Relaxed structures: TiSiC2

In TiSiC2, one Si atom in 8 was replaced by Ga, In or Sb. All runs used one cell of 32 atoms, in which the atoms and the lattice relaxed.

Ga substituting for Si in TiSiC2 (P63mc), 1 in 8, relaxed in r2SCAN (VASP):
{"group": "P3m1", "cell": {"a": 6.519, "c": 10.256}, "sites": [["C", "1a", 0, 0, 0.7466], ["C", "1b", "1/3", "2/3", 0.2579], ["C", "1c", "2/3", "1/3", 0.485], ["C", "1c", "2/3", "1/3", 0.9876], ["C", "3d", 0.1664, 0.3327, 0.4885], ["C", "3d", 0.176, 0.3521, 0.9907], ["C", "3d", 0.3329, 0.1664, 0.2546], ["C", "3d", 0.501, 0.0019, 0.7555], ["Ga", "1a", 0, 0, 0.9474], ["Si", "1b", "1/3", "2/3", 0.4391], ["Si", "3d", 0.0039, 0.502, 0.9381], ["Si", "3d", 0.3311, 0.1655, 0.4368], ["Ti", "1c", "2/3", "1/3", 0.1942], ["Ti", "1c", "2/3", "1/3", 0.6932], ["Ti", "3d", 0.1671, 0.3342, 0.6958], ["Ti", "3d", 0.1674, 0.3349, 0.1923]]}

Ga substituting for Si in TiSiC2 (P63mc), 1 in 8, relaxed in PBEsol (GPAW):
{"group": "P3m1", "cell": {"a": 6.528, "c": 10.132}, "sites": [["C", "1a", 0, 0, 0.7438], ["C", "1b", "1/3", "2/3", 0.2569], ["C", "1c", "2/3", "1/3", 0.4832], ["C", "1c", "2/3", "1/3", 0.9874], ["C", "3d", 0.1662, 0.3324, 0.4885], ["C", "3d", 0.1769, 0.3539, 0.9902], ["C", "3d", 0.3325, 0.1662, 0.2526], ["C", "3d", 0.5015, 0.0029, 0.7535], ["Ga", "1a", 0, 0, 0.9501], ["Si", "1b", "1/3", "2/3", 0.4411], ["Si", "3d", 0.0031, 0.5016, 0.9388], ["Si", "3d", 0.3305, 0.1652, 0.4377], ["Ti", "1c", "2/3", "1/3", 0.1958], ["Ti", "1c", "2/3", "1/3", 0.6929], ["Ti", "3d", 0.1674, 0.3348, 0.6976], ["Ti", "3d", 0.1675, 0.3351, 0.1933]]}

In substituting for Si in TiSiC2 (P63mc), 1 in 8, relaxed in r2SCAN (VASP):
{"group": "P3m1", "cell": {"a": 6.521, "c": 10.479}, "sites": [["C", "1a", 0, 0, 0.7334], ["C", "1b", "1/3", "2/3", 0.2613], ["C", "1c", "2/3", "1/3", 0.4908], ["C", "1c", "2/3", "1/3", 0.9883], ["C", "3d", 0.0006, 0.5003, 0.7564], ["C", "3d", 0.167, 0.3339, 0.4863], ["C", "3d", 0.1866, 0.3733, 0.9997], ["C", "3d", 0.3356, 0.1678, 0.2572], ["In", "1a", 0, 0, 0.9427], ["Si", "1b", "1/3", "2/3", 0.4372], ["Si", "3d", 0.0025, 0.5012, 0.9355], ["Si", "3d", 0.3344, 0.1672, 0.4364], ["Ti", "1c", "2/3", "1/3", 0.1926], ["Ti", "1c", "2/3", "1/3", 0.6935], ["Ti", "3d", 0.1682, 0.3365, 0.1977], ["Ti", "3d", 0.1683, 0.3366, 0.687]]}

In substituting for Si in TiSiC2 (P63mc), 1 in 8, relaxed in PBEsol (GPAW):
{"group": "P3m1", "cell": {"a": 6.557, "c": 10.209}, "sites": [["C", "1a", 0, 0, 0.7328], ["C", "1b", "1/3", "2/3", 0.2588], ["C", "1c", "2/3", "1/3", 0.4855], ["C", "1c", "2/3", "1/3", 0.9868], ["C", "3d", 0.1663, 0.3327, 0.4868], ["C", "3d", 0.1845, 0.369, 0.9962], ["C", "3d", 0.3343, 0.1671, 0.2531], ["C", "3d", 0.5007, 0.0015, 0.7537], ["In", "1a", 0, 0, 0.95], ["Si", "1b", "1/3", "2/3", 0.4404], ["Si", "3d", 0.0045, 0.5023, 0.9383], ["Si", "3d", 0.3318, 0.1659, 0.4371], ["Ti", "1c", "2/3", "1/3", 0.1946], ["Ti", "1c", "2/3", "1/3", 0.6942], ["Ti", "3d", 0.1682, 0.3364, 0.1968], ["Ti", "3d", 0.1686, 0.3371, 0.693]]}

Sb substituting for Si in TiSiC2 (P63mc), 1 in 8, relaxed in r2SCAN (VASP):
{"group": "P3m1", "cell": {"a": 6.501, "c": 10.526}, "sites": [["C", "1a", 0, 0, 0.7381], ["C", "1b", "1/3", "2/3", 0.2602], ["C", "1c", "2/3", "1/3", 0.4916], ["C", "1c", "2/3", "1/3", 0.987], ["C", "3d", 0.0024, 0.5012, 0.7576], ["C", "3d", 0.1668, 0.3336, 0.4848], ["C", "3d", 0.1795, 0.359, 0.9973], ["C", "3d", 0.3372, 0.1686, 0.2578], ["Sb", "1a", 0, 0, 0.9397], ["Si", "1b", "1/3", "2/3", 0.4371], ["Si", "3d", 0.0018, 0.5009, 0.936], ["Si", "3d", 0.3353, 0.1677, 0.4364], ["Ti", "1c", "2/3", "1/3", 0.1915], ["Ti", "1c", "2/3", "1/3", 0.6947], ["Ti", "3d", 0.1679, 0.3358, 0.2013], ["Ti", "3d", 0.1699, 0.3398, 0.6849]]}

Sb substituting for Si in TiSiC2 (P63mc), 1 in 8, relaxed in PBEsol (GPAW):
{"group": "P3m1", "cell": {"a": 6.485, "c": 10.468}, "sites": [["C", "1a", 0, 0, 0.7382], ["C", "1b", "1/3", "2/3", 0.2594], ["C", "1c", "2/3", "1/3", 0.4918], ["C", "1c", "2/3", "1/3", 0.9866], ["C", "3d", 0.0027, 0.5014, 0.7565], ["C", "3d", 0.1667, 0.3333, 0.4846], ["C", "3d", 0.1789, 0.3578, 0.9978], ["C", "3d", 0.3374, 0.1687, 0.2569], ["Sb", "1a", 0, 0, 0.9402], ["Si", "1b", "1/3", "2/3", 0.4379], ["Si", "3d", 0.0014, 0.5007, 0.9366], ["Si", "3d", 0.3355, 0.1678, 0.4371], ["Ti", "1c", "2/3", "1/3", 0.1912], ["Ti", "1c", "2/3", "1/3", 0.695], ["Ti", "3d", 0.1678, 0.3356, 0.2016], ["Ti", "3d", 0.1699, 0.3397, 0.6849]]}
